Relaxed structures from a DFT study of interstitial Au in MgO (Fm-3m)

They can include metastable forms and reference structures, such as a clean host or a free molecule. Learned potentials proposed many of the starting structures, and made any amorphous part.

A periodic cell (AuMg39O39, charge +1), relaxed in r2SCAN:
79
Lattice="-6.306 4.204 6.306 -6.306 -6.306 4.204 6.306 4.204 6.306" pbc="T T T"
O -2.114 -2.121 2.08
Mg -2.068 -0.035 2.077
O 0.033 0 2.065
Mg -1.607 2.584 3.883
Mg -4.189 -4.238 4.169
O -4.227 -2.239 4.184
Mg -2.069 -2.218 4.196
O -1.77 -0.315 4.194
Mg 0.131 -0.03 4.188
O 0.155 2.118 4.16
Mg 2.149 2.116 4.179
Au -3.136 1.068 4.426
Mg -6.205 -4.244 6.201
O -4.18 -4.208 6.273
O -6.325 -2.123 6.293
Mg -4.184 -2.119 6.3
O -2.098 -2.126 6.301
O -4.28 -0.062 6.338
Mg -6.335 0.023 6.295
O 0.039 0.011 6.303
O -6.344 2.111 6.303
Mg 0.026 2.104 6.288
O 2.11 2.092 6.273
Mg 2.11 4.191 6.29
O 4.193 4.197 6.301
Mg -2.007 -0.078 6.386
Mg -4.297 2.186 6.379
O -2.024 2.17 6.354
Mg 2.112 2.027 8.313
O 2.034 4.142 8.342
Mg -0.089 4.216 8.295
O -4.166 -2.081 8.402
Mg -2.11 -2.095 8.398
O -8.39 -1.961 8.358
Mg -6.159 -1.958 8.392
Mg -8.391 0.034 8.378
O -6.289 0.035 8.391
Mg -4.184 0.028 8.391
O -2.101 0.016 8.4
Mg 0.003 0.007 8.39
Mg -6.316 2.108 8.41
O -4.205 2.112 8.389
Mg -2.107 2.119 8.385
O 0.01 2.113 8.421
Mg -4.184 4.211 8.383
O -2.12 4.218 8.375
Mg 1.623 3.739 10.237
O -6.299 -2.092 10.445
O -10.514 -2.077 10.492
Mg -8.416 -2.084 10.478
Mg -0.021 -2.104 10.467
O -8.396 -0.019 10.485
Mg -6.289 0.002 10.489
O -4.195 -0.022 10.495
Mg -2.124 -0.031 10.48
O -0.008 -0.031 10.471
O -6.244 2.046 10.492
Mg -0.136 1.969 10.5
Mg -4.202 2.078 10.477
O -2.137 2.088 10.466
O -4.175 4.197 10.479
Mg -2.146 4.212 10.468
O -0.151 4.181 10.483
O -2.128 6.317 10.492
Mg -0.128 6.335 10.483
O 1.775 6.619 10.494
O -2.04 0.053 12.526
Mg -2.135 2.195 12.506
Mg -8.417 0 12.585
O -6.332 -0.017 12.576
Mg -4.238 0.02 12.581
Mg -6.293 2.091 12.588
O -4.192 2.118 12.572
Mg -4.2 4.208 12.575
O -2.114 4.226 12.578
Mg -2.109 6.308 12.598
O -6.369 2.158 14.684
Mg -4.237 2.215 14.679
O -4.203 4.214 14.676

A periodic cell (AuMg39O39, charge -1), relaxed in r2SCAN:
79
Lattice="-6.306 4.204 6.306 -6.306 -6.306 4.204 6.306 4.204 6.306" pbc="T T T"
Mg -1.82 -0.26 1.839
O -2.083 -2.181 2.094
O 0.093 -0.035 2.077
Au -3.16 1.05 3.163
Mg -4.204 -4.209 4.205
O -4.235 -2.183 4.242
Mg -2.094 -2.14 4.223
Mg 0.061 -0.004 4.222
O 0.095 2.135 4.223
Mg 2.123 2.089 4.207
Mg -4.495 -0.272 4.467
O -1.785 -0.295 4.499
O -4.523 2.409 4.493
Mg -1.816 2.367 4.462
O 2.139 2.032 6.244
Mg -6.249 -4.203 6.281
O -4.198 -4.207 6.328
O -6.229 -2.026 6.311
Mg -2.09 0.009 6.347
Mg -4.214 2.123 6.337
O -2.141 -2.163 6.371
Mg -4.185 -2.145 6.364
Mg -6.36 0.024 6.354
O -4.226 -0.008 6.382
O 0.069 0.038 6.369
O -6.387 2.09 6.383
O -2.073 2.142 6.379
Mg 0.081 2.114 6.386
O 1.791 3.903 8.115
Mg -6.254 -2.052 8.381
O -4.192 -2.107 8.424
Mg -2.105 -2.105 8.401
O -8.389 -2.023 8.41
Mg -8.415 -0.001 8.406
O -6.307 -0.002 8.405
Mg -4.198 0 8.405
O -2.128 0 8.404
Mg -0.002 -0.001 8.404
O -0.068 2.035 8.444
Mg -6.256 2.051 8.43
O -4.191 2.104 8.386
Mg -2.105 2.104 8.408
Mg 2.089 2.053 8.414
Mg -4.184 4.214 8.399
O -2.11 4.226 8.407
Mg -0.058 4.181 8.402
O -6.385 -2.095 10.429
O -2.074 -2.144 10.431
O -4.224 0.003 10.43
O 0.064 -0.04 10.442
Mg -4.185 2.139 10.448
O -2.14 2.157 10.44
Mg -4.213 -2.126 10.472
Mg -8.429 -2.044 10.547
O -8.422 0.017 10.511
Mg -6.357 -0.026 10.458
Mg -2.09 -0.012 10.46
O -6.225 2.02 10.498
Mg -0.084 2.015 10.52
O -4.197 4.204 10.483
Mg -2.124 4.196 10.496
O -0.097 4.179 10.541
O -2.11 6.281 10.506
Mg -0.061 6.327 10.509
O -10.473 -2.032 10.568
Mg -4.486 0.262 12.348
O -1.795 0.282 12.314
Mg -8.429 0.004 12.621
O -6.4 0.02 12.575
Mg -2.094 2.134 12.586
Mg -6.388 2.184 12.595
O -4.233 2.178 12.568
Mg -4.202 4.206 12.606
O -2.116 4.184 12.606
Mg -2.123 6.247 12.571
O -6.379 2.17 14.672
Mg -4.219 2.152 14.701
O -4.18 4.203 14.711
Mg -6.226 2.085 16.73

A periodic cell (AuMg39O39, atomic moments summing to 0.8 μB), relaxed in r2SCAN:
79
Lattice="-6.306 4.204 6.306 -6.306 -6.306 4.204 6.306 4.204 6.306" pbc="T T T"
Mg -1.815 -0.269 1.831
O -2.083 -2.173 2.093
O 0.085 -0.029 2.08
Au -3.162 1.049 3.163
Mg -4.205 -4.209 4.204
O -4.229 -2.174 4.235
Mg -2.092 -2.139 4.222
Mg 0.056 -0.008 4.219
O 0.086 2.129 4.22
Mg 2.122 2.089 4.207
O -1.845 -0.237 4.441
O -4.462 2.349 4.436
Mg -4.499 -0.278 4.476
Mg -1.811 2.374 4.471
Mg -6.253 -4.2 6.285
O -4.199 -4.208 6.321
O -6.249 -2.047 6.304
Mg -2.091 0.004 6.347
O 0.046 0.025 6.349
Mg -4.215 2.123 6.338
O 2.128 2.05 6.266
Mg -4.186 -2.152 6.365
O -2.129 -2.141 6.352
Mg -6.366 0.019 6.357
O -4.225 -0.009 6.374
O -6.365 2.098 6.36
O -2.079 2.134 6.372
Mg 0.072 2.102 6.378
O 1.849 3.961 8.17
Mg -6.249 -2.05 8.385
O -4.192 -2.106 8.42
Mg -2.103 -2.105 8.401
O -8.389 -2.032 8.412
Mg -8.421 -0.001 8.405
O -6.307 -0.001 8.406
Mg -4.193 -0.001 8.405
O -2.117 -0.001 8.405
Mg -0.001 -0.001 8.405
Mg -6.251 2.049 8.425
O -4.192 2.104 8.39
Mg -2.103 2.103 8.409
O -0.046 2.054 8.432
Mg 2.09 2.055 8.41
Mg -4.184 4.214 8.399
O -2.109 4.22 8.408
Mg -0.054 4.184 8.399
O -2.08 -2.136 10.439
O -4.224 0.005 10.437
Mg -4.186 2.147 10.447
O -10.485 -2.052 10.545
O -6.365 -2.102 10.451
Mg -4.215 -2.126 10.471
O -8.422 0.013 10.51
Mg -6.364 -0.022 10.455
Mg -2.092 -0.008 10.462
O 0.043 -0.029 10.461
O -6.247 2.043 10.506
Mg -0.075 2.024 10.509
O -2.129 2.136 10.459
O -4.198 4.205 10.49
Mg -2.123 4.196 10.496
O -0.088 4.183 10.536
O -2.109 6.288 10.505
Mg -0.056 6.324 10.513
Mg -8.428 -2.043 10.554
Mg -4.492 0.268 12.338
O -1.853 0.227 12.37
Mg -8.428 0.005 12.621
O -6.391 0.017 12.581
Mg -2.093 2.134 12.588
Mg -6.379 2.175 12.607
O -4.228 2.169 12.576
Mg -4.204 4.206 12.607
O -2.116 4.188 12.606
Mg -2.121 6.246 12.564
O -6.354 2.148 14.684
Mg -4.217 2.149 14.706
O -4.191 4.203 14.711
Mg -6.235 2.098 16.739

A periodic cell (AuMg39O39, charge +2, atomic moments summing to 0.9 μB), relaxed in r2SCAN:
79
Lattice="-6.306 4.204 6.306 -6.306 -6.306 4.204 6.306 4.204 6.306" pbc="T T T"
Mg -1.987 -0.107 2.012
O -2.098 -2.13 2.081
O 0.044 -0.008 2.069
Au -3.149 1.045 4.057
Mg -4.216 -4.25 4.192
O -4.223 -2.266 4.197
Mg -2.064 -2.225 4.194
O -1.774 -0.305 4.172
Mg 0.147 -0.031 4.189
O 0.179 2.123 4.187
Mg 2.155 2.104 4.196
Mg -4.724 -0.508 4.298
Mg -1.58 2.601 4.319
O -4.233 -0.021 6.218
O -2.061 2.137 6.237
Mg -6.239 -4.237 6.28
O -4.183 -4.229 6.291
Mg -4.166 -2.187 6.322
O -6.296 -2.094 6.28
O -2.106 -2.122 6.291
Mg -2.026 -0.057 6.314
Mg -6.398 0.04 6.328
O 0.033 0.018 6.298
O -6.341 2.103 6.295
Mg 0.091 2.088 6.349
O 2.124 2.118 6.315
Mg -4.277 2.169 6.315
O 4.183 4.204 6.306
O -4.159 -2.062 8.382
Mg -2.107 -2.083 8.391
O -8.385 -1.945 8.391
Mg -6.141 -1.944 8.373
Mg -8.412 0.04 8.393
O -6.267 0.039 8.383
Mg -4.172 0.035 8.39
O -2.112 0.024 8.369
Mg -0.015 -0.002 8.388
Mg 2.116 2.047 8.391
Mg -6.282 2.102 8.405
O -4.184 2.098 8.366
Mg -2.114 2.104 8.386
O -0.011 2.103 8.422
Mg -4.194 4.199 8.385
O -2.123 4.188 8.382
Mg -0.072 4.207 8.373
O 2.046 4.159 8.455
O -10.51 -2.085 10.489
O -6.305 -2.115 10.465
Mg -4.199 -2.106 10.491
Mg -8.429 -2.03 10.538
O -8.399 -0.016 10.494
Mg -6.307 -0.004 10.489
O -4.201 -0.024 10.505
Mg -2.137 -0.038 10.482
O -0.046 -0.046 10.507
Mg -0.167 1.936 10.494
O -6.244 2.05 10.494
Mg -4.199 2.093 10.486
O -2.149 2.055 10.506
O -4.165 4.192 10.492
Mg -2.154 4.194 10.493
O -0.177 4.185 10.501
O -2.141 6.32 10.496
Mg -0.148 6.336 10.486
O 1.773 6.612 10.474
Mg -4.326 0.096 12.521
Mg -8.417 -0.009 12.596
O -6.351 -0.016 12.578
Mg -6.315 2.11 12.593
O -4.205 2.129 12.585
Mg -2.13 2.159 12.591
Mg -4.195 4.211 12.601
O -2.128 4.22 12.601
Mg -2.116 6.302 12.595
O -2.061 0.029 12.672
O -6.369 2.152 14.693
Mg -4.243 2.224 14.686
O -4.223 4.219 14.7
Mg -6.314 2.093 16.777

A periodic cell (AuMg39O39, charge +2, atomic moments summing to 0.9 μB), relaxed in r2SCAN:
79
Lattice="-6.306 4.204 6.306 -6.306 -6.306 4.204 6.306 4.204 6.306" pbc="T T T"
O -2.081 -2.144 2.075
Mg -2.096 -0.035 2.104
O -0.015 -0.018 2.098
Mg -4.21 -4.327 4.072
O -4.204 -2.144 4.062
Mg -2.066 -2.118 4.123
Mg -4.218 -0.001 4.072
O -2.109 -0.035 4.176
Mg -0.028 -0.015 4.195
O -0.025 2.049 4.208
Mg 2.095 1.984 4.243
O -4.215 2.132 4.153
Mg -2.133 2.069 4.197
Mg -4.147 -2.53 5.873
O -4.236 0.293 5.992
O -6.28 -2.161 6.24
Mg -2.079 0.032 6.244
Mg -6.431 0.073 6.16
Mg -6.31 -4.271 6.332
O -4.201 -4.335 6.295
O -2.196 -2.125 6.291
O -0.025 -0.031 6.292
O 2.098 2.04 6.348
O -6.337 2.105 6.281
O -2.093 2.112 6.291
Mg 0.015 2.073 6.304
Mg -4.217 2.208 6.258
O -0.027 4.2 6.33
O 4.211 4.209 6.33
Mg 2.093 4.178 6.427
Au -4.452 -0.936 7.492
Mg -1.987 2.214 8.331
O -8.415 -2.115 8.399
Mg -8.444 -0.026 8.378
O -6.332 -0.01 8.407
O -2.034 0.007 8.422
Mg 0.011 -0.019 8.383
Mg -6.303 2.119 8.372
O 0.012 2.093 8.384
Mg 2.104 2.069 8.37
O -4.209 2.229 8.386
Mg -4.22 4.196 8.397
O -2.102 4.207 8.396
Mg -0.001 4.214 8.398
O 2.098 4.194 8.402
Mg -6.425 -2.246 8.503
Mg -2.081 -2.166 8.46
O -4.232 -2.397 8.722
Mg -3.75 0.574 8.999
Mg -0.024 2.081 10.439
O -10.515 -2.109 10.471
Mg -8.417 -2.099 10.502
O -8.423 -0.005 10.495
Mg -6.314 -0.016 10.544
O 0.034 -0.018 10.507
O -2.171 2.036 10.452
O -6.303 2.083 10.507
O -4.219 4.2 10.532
Mg -2.126 4.189 10.482
O -0.038 4.174 10.459
O -2.105 6.274 10.508
Mg -0.004 6.309 10.486
Mg -1.974 -0.059 10.642
O -4.212 -0.004 10.669
Mg -4.266 2.245 10.684
Mg -8.379 -0.066 12.624
O -6.329 0.008 12.615
O -2.082 -0.012 12.638
Mg -6.334 2.091 12.63
O -4.217 2.115 12.645
Mg -2.115 2.077 12.615
Mg -4.218 4.199 12.64
O -2.114 4.166 12.585
Mg -2.128 6.306 12.609
Mg -0.006 8.382 12.606
Mg -4.21 0.015 12.651
O -6.333 2.095 14.706
Mg -4.217 2.085 14.682
O -4.212 4.17 14.684

A periodic cell (AuMg39O39, charge +1), relaxed in r2SCAN:
79
Lattice="-6.306 4.204 6.306 -6.306 -6.306 4.204 6.306 4.204 6.306" pbc="T T T"
Mg -2.113 -0.142 1.951
O -2.111 -2.112 2.068
O -0.041 -0.006 2.11
Mg -2.062 1.607 3.718
O -4.22 2.017 4.126
O -0.002 2.024 4.133
Mg -6.301 -6.302 4.202
Mg -4.237 -4.165 4.191
O -4.221 -2.108 4.212
Mg -2.113 -2.105 4.21
O -2.105 -0.155 4.214
Mg -4.237 -0.055 4.233
Mg 0.038 -0.059 4.232
Mg 2.073 2.095 4.223
Au -2.194 3.153 5.268
Mg -6.262 -4.206 6.247
O -4.181 -4.196 6.318
O -6.306 -2.119 6.282
Mg -4.229 -2.103 6.316
Mg -6.326 -0.006 6.314
O -4.231 -0.032 6.322
O 0.003 -0.026 6.321
O -6.294 2.108 6.31
O 2.069 2.108 6.311
O 4.194 4.171 6.283
O -2.112 -2.095 6.354
Mg -2.113 -0.11 6.359
Mg -4.261 2.042 6.386
Mg 0.014 2.057 6.358
O -2.122 1.791 6.644
O -8.423 -1.79 8.084
Mg -6.296 -2.065 8.361
O -4.242 -2.115 8.42
O -6.304 0.022 8.412
Mg -4.208 -0.006 8.421
Mg -0.022 0.003 8.419
Mg -8.42 0.109 8.367
Mg -6.304 2.102 8.415
O 0.001 2.114 8.44
Mg 2.08 2.099 8.414
O 2.128 4.194 8.412
Mg -2.115 -2.095 8.457
O -2.114 -0.055 8.469
O -4.227 2.111 8.451
Mg -2.113 2.091 8.54
Mg -4.244 4.203 8.46
Mg 0.056 4.196 8.492
O -2.107 4.233 8.583
Mg -4.228 -2.101 10.507
O -4.213 0.001 10.506
Mg -2.109 -0.028 10.479
O -0.002 0 10.5
O -8.412 0.149 10.513
Mg -6.26 0.065 10.492
O -6.306 2.101 10.517
Mg -4.216 2.104 10.517
O -2.11 2.101 10.52
Mg -0.001 2.097 10.516
O -4.212 4.201 10.527
O 0.002 4.198 10.539
Mg 0.008 6.297 10.527
O -10.539 -2.027 10.595
O -6.3 -2.023 10.602
Mg -2.107 4.232 10.556
O -2.112 6.339 10.551
Mg -8.305 -1.607 11.023
O -2.107 -0.032 12.454
Mg -2.112 2.112 12.497
O -6.352 0.002 12.616
Mg -4.251 -0.003 12.565
Mg -6.306 2.102 12.617
O -4.227 2.086 12.586
Mg -4.207 4.203 12.61
O -2.113 4.257 12.564
Mg -2.11 6.298 12.58
Mg -8.427 0.143 12.785
O -6.3 2.089 14.72
Mg -4.266 2.159 14.651
O -4.232 4.23 14.709

A periodic cell (AuMg39O39, charge -1), relaxed in r2SCAN:
79
Lattice="-6.306 4.204 6.306 -6.306 -6.306 4.204 6.306 4.204 6.306" pbc="T T T"
O -2.078 -2.071 2.069
O -0.042 -0.023 2.113
Mg -2.079 0.064 2.089
Mg -2.034 -2.051 3.977
Mg -4.217 -4.194 4.116
O -2.077 0.177 4.106
Mg -6.251 -6.244 4.206
O -4.186 -2.082 4.158
Mg -4.145 0.024 4.226
Mg 0.019 0.04 4.216
O -4.142 2.159 4.188
Mg -2.06 2.216 4.152
O 0.018 2.182 4.205
Mg 2.057 2.11 4.269
O -4.543 -4.409 5.967
Mg -2.027 0.395 6.23
Mg -6.386 -4.226 6.263
Mg -4.421 -2.286 6.252
O -6.337 -2.062 6.3
Au -1.982 -1.865 6.315
Mg -6.252 0.061 6.305
O -4.173 0.094 6.289
O 0.174 0.204 6.294
Mg -4.174 2.181 6.3
Mg 0.081 2.224 6.318
O 2.174 2.192 6.332
O -2.05 2.275 6.288
O -6.191 2.161 6.378
O -3.152 -3.268 7.304
O -8.361 -2.045 8.409
Mg -8.361 0.018 8.406
Mg -0.025 0.016 8.351
O -6.298 0.086 8.409
Mg -4.151 0.056 8.386
O -2.089 0.139 8.387
Mg -6.218 2.146 8.397
Mg 2.111 2.139 8.395
O -4.131 2.172 8.396
Mg -2.058 2.189 8.423
O 0.034 2.174 8.394
Mg -4.225 4.239 8.383
O -2.067 4.222 8.431
Mg 0.06 4.244 8.448
O 2.142 4.248 8.425
Mg -6.286 -2.011 8.454
Mg -2.219 -2.306 8.691
O -4.353 -1.857 8.692
O -10.454 -2.101 10.441
O -0.07 0.053 10.396
O -6.157 2.147 10.436
Mg -8.38 -2.034 10.501
O -8.359 0.032 10.486
Mg -6.234 0.067 10.508
Mg -2.089 0.07 10.467
Mg 0.015 2.125 10.467
Mg -4.11 2.173 10.472
O -2.056 2.183 10.508
O 0.099 4.194 10.514
O -4.148 4.268 10.511
Mg 0.104 6.356 10.542
O -6.313 -2.026 10.586
Mg -4.214 -2.001 10.6
O -2.07 -2.045 10.589
O -4.146 0.112 10.574
Mg -2.023 4.25 10.569
O -1.777 6.152 10.839
Mg -8.32 -0.162 12.583
O -6.218 0.028 12.619
Mg -4.134 0.039 12.624
O -2.082 0.075 12.586
Mg -5.991 2.174 12.557
O -4.081 2.174 12.617
Mg -2.055 2.162 12.607
Mg -4.113 4.305 12.623
O -2.051 4.205 12.678
Mg -2.001 6.296 12.71
O -6.212 2.143 14.717
Mg -4.144 2.153 14.72
O -4.154 4.251 14.7

A periodic cell (AuMg80O80, charge +3), relaxed in r2SCAN:
161
Lattice="-4.204 8.408 8.408 -8.408 8.408 -4.204 -4.204 -8.408 8.408" pbc="T T T"
Mg -8.421 6.307 -2.113
O -6.302 6.288 -2.141
O -8.404 8.397 -2.119
O -4.219 2.109 -0.009
Mg -2.105 2.108 -0.008
Mg -8.413 4.224 -0.005
O -6.302 4.219 0
Mg -4.197 4.212 0.002
Mg -10.496 6.287 -0.007
O -8.399 6.291 -0.022
Mg -6.307 6.314 0.002
Mg -8.397 8.363 -0.015
Mg -11.063 12.046 1.869
O -4.151 0.039 2.1
Mg -2.082 -0.014 2.078
Mg -6.126 0.191 2.094
Mg -4.166 2.145 2.092
O -2.092 2.102 2.09
O -10.52 2.162 2.099
Mg -8.408 2.201 2.111
O -6.273 2.167 2.101
Mg -10.516 4.219 2.103
O -8.413 4.228 2.097
Mg -6.321 4.233 2.087
O -4.201 4.219 2.092
O -10.511 6.283 2.105
Mg -8.408 6.292 2.1
O -6.309 6.303 2.096
Mg -10.516 8.31 2.092
O -8.403 8.348 2.104
Mg -6.29 8.378 2.104
O -10.521 10.305 2.093
Mg -8.38 10.345 2.103
O -10.375 12.753 3.764
Mg -2.084 1.975 4.124
Mg -4.321 4.223 4.127
O -4.17 -2.11 4.217
O -6.311 0.002 4.163
Mg -4.183 -0.026 4.202
O -2.096 -0.047 4.184
O -10.512 0.06 4.216
Mg -10.525 2.148 4.218
O -8.419 2.149 4.223
Mg -6.332 2.128 4.205
O -4.203 2.102 4.245
O -2.17 4.128 4.213
O -10.525 4.219 4.224
Mg -8.428 4.224 4.209
O -6.346 4.213 4.19
Mg -10.51 6.287 4.207
O -8.43 6.302 4.223
Mg -6.344 6.317 4.194
O -4.25 6.307 4.188
O -10.531 8.358 4.225
Mg -8.41 8.369 4.221
O -6.322 8.404 4.207
Mg -10.49 10.381 4.186
O -12.58 10.525 4.161
O -8.424 10.473 4.213
Mg -6.197 -2.12 4.277
Mg -8.429 0.126 4.28
Mg -12.623 6.291 6.211
O -12.562 12.617 6.233
Mg -6.289 -4.212 6.327
O -4.206 -4.201 6.311
Mg -8.41 -2.095 6.305
O -6.315 -2.117 6.313
Mg -4.195 -2.13 6.319
O -4.242 -0.065 6.306
Mg -10.522 0.025 6.326
O -8.423 0 6.315
Mg -6.35 -0.043 6.314
Mg -4.391 1.91 6.314
Mg -12.605 2.077 6.285
O -10.519 2.113 6.322
Mg -8.433 2.116 6.328
O -6.365 2.063 6.307
O -12.621 4.223 6.344
Mg -10.502 4.203 6.316
O -8.431 4.214 6.317
Mg -6.392 4.202 6.294
O -4.394 4.194 6.289
Mg -8.419 6.311 6.316
O -6.357 6.322 6.303
Mg -4.357 6.343 6.297
Mg -10.523 8.388 6.329
O -8.439 8.407 6.322
Mg -6.333 8.432 6.303
Mg -12.606 10.531 6.282
O -10.516 10.544 6.26
Mg -8.413 10.495 6.309
O -8.437 12.617 6.273
O -10.566 6.301 6.378
O -12.612 8.374 6.351
Mg -10.504 12.627 6.397
Mg -4.232 -8.373 8.393
O -4.212 -6.285 8.412
O -6.313 -4.2 8.415
Mg -4.208 -4.211 8.404
O -8.406 -2.105 8.399
Mg -6.318 -2.109 8.403
O -4.213 -2.116 8.406
O -10.506 -0.02 8.403
Mg -8.41 -0.005 8.414
O -6.297 -0.007 8.415
Mg -4.213 -0.037 8.412
O -12.615 2.043 8.395
Mg -10.488 2.068 8.422
O -8.409 2.092 8.415
Mg -6.337 2.093 8.414
Mg -12.536 4.057 8.354
O -10.489 4.206 8.417
Mg -8.393 4.193 8.41
O -6.333 4.196 8.402
Mg -4.314 4.228 8.374
Mg -10.403 6.282 8.441
O -8.387 6.314 8.413
Mg -6.327 6.317 8.405
O -4.231 6.305 8.399
O -14.703 8.443 8.399
O -10.548 8.392 8.449
Mg -8.383 8.417 8.401
O -6.311 8.419 8.399
Mg -12.637 8.541 8.424
Mg -10.507 10.548 8.402
O -12.597 10.562 8.386
O -14.697 12.617 8.388
O -12.759 6.159 8.855
Mg -6.31 -4.21 10.509
Mg -8.43 -2.093 10.487
O -6.281 -2.107 10.541
O -8.391 -0.016 10.513
Mg -6.306 0.015 10.505
O -10.47 2.048 10.513
Mg -8.387 2.078 10.512
O -6.281 2.103 10.493
O -12.313 3.886 10.516
Mg -10.363 4.166 10.518
O -8.363 4.189 10.512
Mg -6.301 4.2 10.499
Au -13.67 5.25 10.512
O -10.325 6.317 10.526
Mg -8.327 6.309 10.521
O -6.289 6.297 10.498
O -15.02 6.623 10.507
Mg -14.748 8.573 10.508
O -12.606 8.614 10.517
Mg -12.066 6.87 10.733
Mg -6.444 -2.018 12.553
Mg -8.435 0.026 12.614
Mg -10.488 2.075 12.609
O -8.397 2.106 12.608
Mg -6.309 2.141 12.594
O -10.469 4.203 12.626
Mg -8.376 4.193 12.621
O -12.55 6.381 12.599
Mg -12.479 4.118 12.671
Mg -14.798 6.455 12.666
O -8.453 0.054 14.71
O -10.532 2.118 14.71
Mg -8.429 2.132 14.711

A periodic cell (AuMg80O80, charge +1), relaxed in r2SCAN:
161
Lattice="-4.204 8.408 8.408 -8.408 8.408 -4.204 -4.204 -8.408 8.408" pbc="T T T"
O -4.208 4.191 -2.087
Mg -8.433 6.298 -2.092
O -6.322 6.304 -2.091
O -8.412 8.399 -2.109
O -4.206 2.1 0
Mg -2.102 2.103 -0.005
Mg -8.418 4.208 -0.012
O -6.312 4.205 -0.013
Mg -4.207 4.204 -0.005
O -8.414 6.292 -0.005
Mg -6.31 6.299 -0.004
Mg -8.4 8.372 -0.011
Mg -10.998 12.115 1.848
O -4.159 0.026 2.104
Mg -2.088 -0.016 2.081
Mg -6.157 0.15 2.118
O -10.52 2.141 2.102
O -6.278 2.148 2.1
Mg -4.173 2.129 2.09
O -2.094 2.088 2.084
Mg -8.406 2.164 2.097
Mg -10.519 4.208 2.104
O -8.414 4.212 2.094
Mg -6.32 4.217 2.077
O -4.212 4.206 2.081
O -10.516 6.286 2.105
Mg -8.409 6.291 2.097
O -6.308 6.294 2.092
Mg -10.52 8.334 2.103
O -8.405 8.358 2.1
Mg -6.286 8.376 2.1
O -10.539 10.337 2.088
Mg -8.378 10.368 2.107
Mg -2.086 1.994 4.123
Mg -4.302 4.215 4.12
Mg -6.282 -2.108 4.225
O -4.193 -2.111 4.21
Mg -2.103 -2.121 4.205
O -10.518 0.038 4.225
Mg -8.413 0.029 4.222
O -6.291 0.013 4.184
Mg -4.192 -0.027 4.208
O -2.101 -0.041 4.189
Mg -10.517 2.12 4.215
O -8.415 2.117 4.206
Mg -6.33 2.112 4.206
O -4.206 2.096 4.227
O -2.17 4.128 4.157
Mg -12.611 4.2 4.214
O -10.514 4.204 4.21
Mg -8.421 4.206 4.2
O -6.338 4.202 4.186
O -12.614 6.292 4.216
Mg -10.511 6.293 4.206
O -8.413 6.296 4.199
Mg -6.329 6.308 4.187
O -4.234 6.294 4.188
O -10.517 8.381 4.206
Mg -8.411 8.381 4.212
O -6.314 8.393 4.202
Mg -10.518 10.464 4.221
O -8.412 10.461 4.225
O -10.589 12.53 4.255
Mg -6.293 -4.208 6.328
O -4.205 -4.205 6.318
Mg -8.41 -2.103 6.321
O -6.304 -2.117 6.322
Mg -4.212 -2.126 6.316
O -4.235 -0.057 6.307
Mg -10.517 0.014 6.324
O -8.421 0.001 6.317
Mg -6.346 -0.043 6.309
Mg -4.358 1.942 6.32
Mg -12.604 2.092 6.298
O -10.514 2.103 6.316
Mg -8.427 2.093 6.311
O -6.355 2.066 6.303
O -12.61 4.2 6.326
Mg -10.504 4.192 6.302
O -8.417 4.198 6.303
Mg -6.368 4.188 6.301
O -4.367 4.172 6.288
Mg -12.604 6.305 6.297
O -10.492 6.302 6.29
Mg -8.399 6.303 6.288
O -6.341 6.307 6.298
Mg -4.333 6.334 6.304
O -12.61 8.419 6.284
Mg -10.507 8.402 6.298
O -8.417 8.399 6.313
Mg -6.326 8.426 6.302
Mg -12.62 10.521 6.281
O -10.518 10.489 6.314
Mg -8.414 10.487 6.322
O -12.632 12.607 6.304
Mg -10.529 12.597 6.311
Mg -10.406 6.287 8.322
Mg -12.628 8.512 8.317
O -4.209 -6.296 8.414
O -6.306 -4.207 8.418
O -8.41 -2.11 8.406
Mg -6.308 -2.111 8.416
O -10.511 -0.017 8.406
Mg -8.413 -0.01 8.41
O -6.313 -0.017 8.408
Mg -4.213 -0.03 8.414
O -12.619 2.059 8.396
Mg -10.502 2.084 8.421
O -8.409 2.089 8.409
Mg -6.331 2.085 8.415
O -4.229 2.073 8.381
Mg -12.574 4.158 8.401
O -10.479 4.205 8.398
Mg -8.392 4.186 8.403
O -6.321 4.191 8.405
Mg -4.244 4.194 8.419
O -8.38 6.305 8.395
Mg -6.317 6.301 8.407
O -4.245 6.303 8.422
O -12.541 6.374 8.351
O -10.507 8.408 8.435
Mg -8.389 8.411 8.401
O -6.312 8.409 8.403
Mg -4.225 8.427 8.397
O -12.611 10.542 8.388
Mg -10.507 10.528 8.397
Mg -12.123 6.799 10.23
Mg -6.304 -4.21 10.501
Mg -8.41 -2.102 10.497
O -6.301 -2.111 10.526
O -8.395 -0.023 10.51
Mg -6.312 -0.004 10.499
O -10.452 2.03 10.51
Mg -8.391 2.071 10.512
O -6.304 2.094 10.502
O -12.299 3.876 10.522
Mg -10.384 4.166 10.518
O -8.374 4.19 10.511
Mg -6.308 4.192 10.508
O -10.353 6.327 10.499
Mg -8.352 6.306 10.511
O -6.305 6.298 10.508
O -15.03 6.621 10.519
Mg -14.748 8.538 10.512
O -12.589 8.57 10.496
Au -13.657 5.257 10.753
Mg -6.342 -2.068 12.602
Mg -8.416 0.003 12.616
O -6.299 0.03 12.597
Mg -10.494 2.076 12.607
O -8.403 2.102 12.612
Mg -6.316 2.124 12.6
O -10.478 4.196 12.634
Mg -8.395 4.197 12.625
O -6.309 4.205 12.61
Mg -12.529 4.106 12.72
Mg -14.807 6.393 12.716
O -12.55 6.371 12.682
O -8.471 0.059 14.711
O -10.528 2.112 14.716
Mg -8.431 2.122 14.714
